Computed properties of Sr4GeTeSe4 (I4/m)

Sr4GeTeSe4 was modelled from Ca4GeSe5 (I4) by replacing 20% of the Se by Te in an ordered pattern, then replacing Ca by Sr.

We optimised the atoms and lattice with plane-wave r2SCAN in VASP, keeping the symmetry. We then ran the hybrid HSE06 (VASP) on the result. For comparison we relaxed it with PBEsol (VASP) and the machine-learned potential PET-OMat-S.

Computing times, on virtual CPUs of a shared Intel Xeon server
Method | k-points | One run
r2SCAN (VASP) | 7×7×7 | not given
r2SCAN (GPAW) | 7×7×7 | 7.6 min on 8 CPUs
PBEsol (VASP) | 7×7×7 | not given
HSE06 (VASP) | 6×6×6 | not given
PET-OMat-S | n/a | under 1 s on 1 CPU
One run is the wall time to compute the 10-atom cell from scratch, at fixed geometry with those k-points, plus any analysis of its bands, orbitals and charges, which differs between methods. HSE06 (VASP) takes its exact exchange from every second k-point along each axis.

A machine-learned potential finds that this structure, once disturbed, distorts and gains at least 10 meV per atom. Spin-orbit coupling is left out of the properties listed below, though the crystal holds Te.

{"space_group": "I4/m (No. 87)", "abc_angstrom": [9.932, 9.932, 6.21], "angles": [90, 90, 90], "sites": [["Sr", "8h", 0.3947, 0.192, 0], ["Ge", "2a", 0, 0, 0], ["Te", "2b", 0, 0, 0.5], ["Se", "8h", 0.0977, 0.2896, 0]]}

Sr has 5 Se at 3.06 to 3.27 and 1 Te at 3.23 Å; Ge has 4 Se at 3.04 and 2 Te at 3.11 Å.

At 0 K, PET-OMat-S finds it unstable, with imaginary vibration at the zone centre (down to 113i cm⁻¹).

Property | r2SCAN | HSE06 | PBEsol | PET-OMat-S
Band gap (eV) | 1.51 | 1.94 | 1.40 | n/a
Formation energy (eV/atom) | −1.812 | n/a | −1.590 | −1.593
Volume per atom (Å³) | 30.63 | n/a | 29.49 | 30.99
Bulk modulus (GPa) | n/a | n/a | n/a | 41

In r2SCAN the gap is nearly direct; the valence edge is mainly Te p and Ge s; the conduction edge is mainly Ge p.